Trigonal PdAg5Sn2 from first principles

The starting structure is that of Ag3Sn (P-6m2), with 1/6 of the Ag replaced by Pd in one ordered arrangement.

How was it computed?
The geometry is from r2SCAN (our DFT code, 500 eV cutoff) under symmetry constraints. Values from PBEsol (our DFT code), the machine-learned potential PET-OMAD-S and the hybrid HISS (our DFT code) follow a separate relaxation.

Computing times, on virtual CPUs of a shared AMD EPYC server
Method | k-points | One run
r2SCAN (our DFT code) | 13×13×2 | 94 s on 1 CPU
r2SCAN (GPAW) | 13×13×2 | not given
PBEsol (our DFT code) | 13×13×2 | 59 s on 1 CPU
r2SCAN (our DFT code, second run) | 13×13×2 | 69 s on 1 CPU
r2SCAN-L (VASP) | 13×13×2 | not given
HISS (our DFT code) | 12×12×2 | 74 s on 8 CPUs
HSE06 (our DFT code) | 12×12×2 | 71 s on 8 CPUs
PET-OMAD-S | n/a | under 1 s on 1 CPU
PBEsol+DMFT (w2dynamics) | 16×16×2 | not given
One run is the wall time to compute the 8-atom cell from scratch, at fixed geometry with those k-points, plus any analysis of its bands, orbitals and charges, which differs between methods. DMFT's k-points and times are for primitive cells, which can have fewer atoms, and one run covers its bands and all the iterations of its loop.

HISS tends to make a metal's bands too wide and its moments too large, so a GGA is often nearer to measurement. HISS is a doubly range-separated hybrid on PBE, with exact exchange only at middle range. The density of states is a broadened average over interpolated bands, and can be 20% or more from the value at the Fermi level itself. The k-mesh alone can make changes of about 3% in the density of states, so its trend here is hardly resolved.

Where are the atoms?
data_PdAg5Sn2
_symmetry_space_group_name_H-M 'P3m1'
_symmetry_Int_Tables_number 156
_cell_length_a 3.104
_cell_length_b 3.104
_cell_length_c 18.295
_cell_angle_alpha 90
_cell_angle_beta 90
_cell_angle_gamma 120
loop_
_atom_site_label
_atom_site_fract_x
_atom_site_fract_y
_atom_site_fract_z
Pd1 0 0 0.122
Ag1 0.3333 0.6667 0.7545
Ag2 0 0 0.8771
Ag3 0 0 0.6326
Ag4 0.3333 0.6667 0.2418
Ag5 0 0 0.3634
Sn1 0.3333 0.6667 0.0112
Sn2 0.3333 0.6667 0.4973

What does the calculation predict?
Property | r2SCAN | PBEsol | PET-OMAD-S | HISS
Formation energy (eV/atom) | 0.058 | 0.012 | 0.023 | n/a
Bulk modulus (GPa) | n/a | 96 | n/a | n/a
Density of states within 0.4 eV of E_F (states/eV per atom) | 0.32 | 0.33 | n/a | 0.27

What is known of its stability?
At 0 K, PBEsol finds no imaginary vibration at the zone centre, though PET-OMAD-S finds a vibration that is very soft or unstable. In r2SCAN it is unstable against its elements.